Relaxed structures: Ba3In2O6

Films of Ba3In2O6 with (101) faces were cut to different thicknesses. Each has the bulk's composition, and bare surfaces. The in-plane lattice was held at the bulk's, and all atoms relaxed.

The (101) surface of Ba3In2O6 (I4/mmm), 4.1 Å film, relaxed in PBEsol (Quantum ESPRESSO):
11
Lattice="4.183 0 0 -2.0915 10.9624 0 0 0 16.4304" pbc="T T F"
O 2.091 1.782 6.474
In 0 2.187 6.721
O 0 4.142 7.39
Ba 0 6.655 7.575
O 2.091 8.821 7.811
Ba 0 10.564 8.215
O 0 1.345 8.619
Ba 2.091 3.512 8.855
O 2.091 6.025 9.04
In 2.091 7.979 9.709
O 0 8.384 9.957

The (101) surface of Ba3In2O6 (I4/mmm), 8.2 Å film, relaxed in PBEsol (Quantum ESPRESSO):
22
Lattice="4.183 0 0 -2.0915 10.9624 0 0 0 20.5511" pbc="T T F"
O 2.091 1.868 6.454
In 0 2.343 6.696
O 0 4.238 7.445
Ba 0 6.746 7.736
O 2.091 8.604 7.86
Ba 0 10.535 8.088
O 0 1.21 8.475
Ba 2.091 3.519 9.008
O 2.091 6.046 9.538
In 2.091 8.119 9.925
O 0 8.517 10.027
O 2.091 0.853 10.524
In 0 1.252 10.626
O 0 3.324 11.014
Ba 0 5.851 11.544
O 2.091 8.16 12.076
Ba 0 9.798 12.463
O 0 0.766 12.691
Ba 2.091 2.624 12.816
O 2.091 5.132 13.106
In 2.091 7.027 13.856
O 0 7.502 14.098

The (101) surface of Ba3In2O6 (I4/mmm), 12.4 Å film, relaxed in PBEsol (Quantum ESPRESSO):
33
Lattice="4.183 0 0 -2.0915 10.9624 0 0 0 24.6719" pbc="T T F"
O 2.091 1.851 6.477
In 0 2.33 6.734
O 0 4.214 7.496
Ba 0 6.727 7.716
O 2.091 8.539 7.82
Ba 0 10.529 8.086
O 0 1.178 8.501
Ba 2.091 3.526 9.072
O 2.091 6.002 9.61
In 2.091 8.077 9.889
O 0 8.454 9.934
O 2.091 0.907 10.52
In 0 1.316 10.646
O 0 3.352 11.123
Ba 0 5.919 11.636
O 2.091 8.018 12.031
Ba 0 9.768 12.336
O 0 0.556 12.641
Ba 2.091 2.655 13.036
O 2.091 5.222 13.549
In 2.091 7.257 14.026
O 0 7.667 14.152
O 2.091 0.12 14.738
In 0 0.497 14.782
O 0 2.572 15.062
Ba 0 5.048 15.6
O 2.091 7.396 16.171
Ba 0 9.007 16.586
O 0 0.034 16.852
Ba 2.091 1.847 16.956
O 2.091 4.359 17.176
In 2.091 6.244 17.938
O 0 6.723 18.195
